Relaxed structures: Ca6AuZn5

In Ca6AuZn5, one Zn atom in 15 (next to 8 Ca) was replaced by Mg, Al or In. All runs used one cell of 36 atoms, in which the atoms and the lattice relaxed.

Ca6AuZn5 (C2/m), relaxed in PBEsol:
{"group": "C2/m", "cell": {"a": 5.11, "b": 15.321, "c": 7.176, "beta": 90.1}, "sites": [["Au", "2b", 0, 0.5, 0], ["Ca", "4i", 0, 0, 0.7544], ["Ca", "8j", 0, 0.3355, 0.7512], ["Zn", "2d", 0, 0.5, 0.5], ["Zn", "4g", 0, 0.1727, 0], ["Zn", "4h", 0, 0.1667, 0.5]]}

Ca6AuZn5 (C2/m), relaxed in r2SCAN:
{"group": "C2/m", "cell": {"a": 5.159, "b": 15.478, "c": 7.275, "beta": 90.08}, "sites": [["Au", "2b", 0, 0.5, 0], ["Ca", "4i", 0.0001, 0, 0.2452], ["Ca", "8j", 0, 0.3357, 0.2488], ["Zn", "2d", 0, 0.5, 0.5], ["Zn", "4g", 0, 0.1746, 0], ["Zn", "4h", 0, 0.1663, 0.5]]}

Mg substituting for Zn (next to 8 Ca) in Ca6AuZn5 (C2/m), 1 in 15, relaxed in PBEsol:
{"group": "C2/m", "cell": {"a": 15.295, "b": 15.396, "c": 8.832, "beta": 124.89}, "sites": [["Au", "2a", 0, 0, 0], ["Au", "4i", 0.1617, 0.5, 0.3424], ["Ca", "4i", 0.0858, 0.5, 0.933], ["Ca", "4i", 0.0863, 0, 0.4162], ["Ca", "4i", 0.2419, 0, 0.242], ["Ca", "8j", 0.0834, 0.165, 0.9168], ["Ca", "8j", 0.086, 0.3298, 0.4139], ["Ca", "8j", 0.2498, 0.3356, 0.25], ["Mg", "2d", 0, 0.5, 0.5], ["Zn", "4g", 0, 0.3264, 0], ["Zn", "4h", 0, 0.164, 0.5], ["Zn", "4i", 0.1628, 0, 0.8286], ["Zn", "8j", 0.1628, 0.3374, 0.8254], ["Zn", "8j", 0.1669, 0.1709, 0.3306]]}

Mg substituting for Zn (next to 8 Ca) in Ca6AuZn5 (C2/m), 1 in 15, relaxed in r2SCAN:
{"group": "C2/m", "cell": {"a": 15.503, "b": 15.556, "c": 8.945, "beta": 125.11}, "sites": [["Au", "2a", 0, 0, 0], ["Au", "4i", 0.1617, 0.5, 0.3422], ["Ca", "4i", 0.0854, 0.5, 0.9331], ["Ca", "4i", 0.0863, 0, 0.4161], ["Ca", "4i", 0.2415, 0, 0.2423], ["Ca", "8j", 0.0836, 0.1648, 0.9169], ["Ca", "8j", 0.0862, 0.3301, 0.4138], ["Ca", "8j", 0.2498, 0.3355, 0.2497], ["Mg", "2d", 0, 0.5, 0.5], ["Zn", "4g", 0, 0.3242, 0], ["Zn", "4h", 0, 0.1634, 0.5], ["Zn", "4i", 0.1629, 0, 0.8282], ["Zn", "8j", 0.1618, 0.3391, 0.8236], ["Zn", "8j", 0.1664, 0.1726, 0.33]]}

Al substituting for Zn (next to 8 Ca) in Ca6AuZn5 (C2/m), 1 in 15, relaxed in PBEsol:
{"group": "C2/m", "cell": {"a": 15.279, "b": 15.33, "c": 8.818, "beta": 125.07}, "sites": [["Al", "2d", 0, 0.5, 0.5], ["Au", "2a", 0, 0, 0], ["Au", "4i", 0.1648, 0.5, 0.3371], ["Ca", "4i", 0.0828, 0.5, 0.9234], ["Ca", "4i", 0.0854, 0, 0.4163], ["Ca", "4i", 0.246, 0, 0.2494], ["Ca", "8j", 0.0833, 0.165, 0.9172], ["Ca", "8j", 0.085, 0.3334, 0.4152], ["Ca", "8j", 0.2496, 0.3353, 0.2499], ["Zn", "4g", 0, 0.3266, 0], ["Zn", "4h", 0, 0.1661, 0.5], ["Zn", "4i", 0.1655, 0, 0.8332], ["Zn", "8j", 0.1633, 0.337, 0.8268], ["Zn", "8j", 0.1662, 0.172, 0.3324]]}

Al substituting for Zn (next to 8 Ca) in Ca6AuZn5 (C2/m), 1 in 15, relaxed in r2SCAN:
{"group": "C2/m", "cell": {"a": 15.471, "b": 15.494, "c": 8.928, "beta": 125.22}, "sites": [["Al", "2d", 0, 0.5, 0.5], ["Au", "2a", 0, 0, 0], ["Au", "4i", 0.1652, 0.5, 0.3366], ["Ca", "4i", 0.0825, 0.5, 0.9232], ["Ca", "4i", 0.0853, 0, 0.4162], ["Ca", "4i", 0.2458, 0, 0.2498], ["Ca", "8j", 0.0832, 0.1647, 0.9172], ["Ca", "8j", 0.085, 0.3337, 0.4151], ["Ca", "8j", 0.2497, 0.3355, 0.2499], ["Zn", "4g", 0, 0.3247, 0], ["Zn", "4h", 0, 0.1658, 0.5], ["Zn", "4i", 0.1655, 0, 0.8338], ["Zn", "8j", 0.1632, 0.3377, 0.8265], ["Zn", "8j", 0.1662, 0.1738, 0.3322]]}

In substituting for Zn (next to 8 Ca) in Ca6AuZn5 (C2/m), 1 in 15, relaxed in PBEsol:
{"group": "C2/m", "cell": {"a": 15.318, "b": 15.359, "c": 8.837, "beta": 125.1}, "sites": [["Au", "2a", 0, 0, 0], ["Au", "4i", 0.1661, 0.5, 0.3377], ["Ca", "4i", 0.0834, 0.5, 0.9267], ["Ca", "4i", 0.0852, 0, 0.4163], ["Ca", "4i", 0.2441, 0, 0.2472], ["Ca", "8j", 0.0831, 0.1648, 0.917], ["Ca", "8j", 0.0857, 0.332, 0.4145], ["Ca", "8j", 0.2498, 0.3353, 0.2502], ["In", "2d", 0, 0.5, 0.5], ["Zn", "4g", 0, 0.3264, 0], ["Zn", "4h", 0, 0.1659, 0.5], ["Zn", "4i", 0.1655, 0, 0.8329], ["Zn", "8j", 0.164, 0.3364, 0.828], ["Zn", "8j", 0.1663, 0.1713, 0.3317]]}

In substituting for Zn (next to 8 Ca) in Ca6AuZn5 (C2/m), 1 in 15, relaxed in r2SCAN:
{"group": "C2/m", "cell": {"a": 15.506, "b": 15.524, "c": 8.948, "beta": 125.24}, "sites": [["Au", "2d", 0, 0.5, 0.5], ["Au", "4i", 0.1664, 0, 0.4958], ["Ca", "4i", 0.0832, 0, 0.74], ["Ca", "4i", 0.0852, 0.5, 0.2541], ["Ca", "4i", 0.2438, 0.5, 0.7401], ["Ca", "8j", 0.083, 0.3354, 0.7492], ["Ca", "8j", 0.0857, 0.1677, 0.257], ["Ca", "8j", 0.2499, 0.1646, 0.7495], ["In", "2a", 0, 0, 0], ["Zn", "4g", 0, 0.3343, 0], ["Zn", "4h", 0, 0.1754, 0.5], ["Zn", "4i", 0.1654, 0.5, 0.9974], ["Zn", "8j", 0.1641, 0.1631, 0.0002], ["Zn", "8j", 0.1664, 0.3269, 0.5012]]}
